KLiMgO2 (C2/m)

The starting structure is a calculated one, made by putting other elements into a structure from the Materials Project or the Crystallography Open Database and relaxing it with the learned potential PET-OMat.

Method
Our DFT code relaxed the cell in HSE06, with our DFT code's soft PAW datasets, plane waves to 420 eV, Gaussian smearing of 0.02 eV. A copy was also relaxed with r2SCAN (our DFT code), the machine-learned potential MACE-MPA-0+D3(BJ) and r2SCAN+D4 (our DFT code).

Computing times, on virtual CPUs of a shared AMD EPYC server
Method | k-points | One run
HSE06 (our DFT code) | 7×7×7 | 1.9 min on 6 CPUs
HSE06 (VASP) | 5×5×5 | not given
r2SCAN (our DFT code) | 7×7×7 | 69 s on 1 CPU
r2SCAN+D4 (our DFT code) | 7×7×7 | 32 s on 1 CPU
rMGGAC (VASP) | 7×7×7 | not given
HISS (our DFT code) | 4×4×4 | 59 s on 1 CPU
MACE-MPA-0+D3(BJ) | n/a | under 1 s on 1 CPU
One run is the wall time to compute the 10-atom cell from scratch, at fixed geometry with those k-points, plus any analysis of its bands, orbitals and charges, which differs between methods. Semilocal runs correct the energies, forces and stresses of HSE06 (VASP) for a coarse k-mesh, and a single run's time leaves them out.

Structure
The crystal is monoclinic (C2/m). Its primitive cell in extended XYZ format, in Å:
10
Lattice="0 -3.352 0 -5.4095 1.676 -0.0097 -1.2679 1.676 -7.1748" pbc="T T T"
Li -5.329 0 -3.228
Li -1.349 0 -3.957
O -1.884 -1.676 -3.198
O -4.794 1.676 -3.987
O -2.517 0 -5.761
O -4.161 0 -1.423
Mg -3.649 -1.676 -2.306
Mg -3.028 1.676 -4.878
K -5.471 0 -6.242
K -1.206 0 -0.943

Properties
Property | HSE06 | r2SCAN | MACE-MPA-0+D3(BJ) | r2SCAN+D4
Band gap (eV) | 5.09 | 4.22 | n/a | 4.27
Formation energy (eV/atom) | −1.979 | −2.128 | −2.163 | n/a
Volume per atom (Å³) | 13.01 | 12.93 | 12.99 | 12.82
Bulk modulus (GPa) | n/a | n/a | 56 | n/a
Harmonic-mean electron mass (m_e) | n/a | 0.458 | n/a | 0.459
Shear modulus (GPa) | n/a | n/a | 31 | n/a

In HSE06 the gap is indirect; the conduction edge is mainly O s and K s.

Stability
At 0 K, PBEsol in our DFT code finds no imaginary vibration at the zone centre.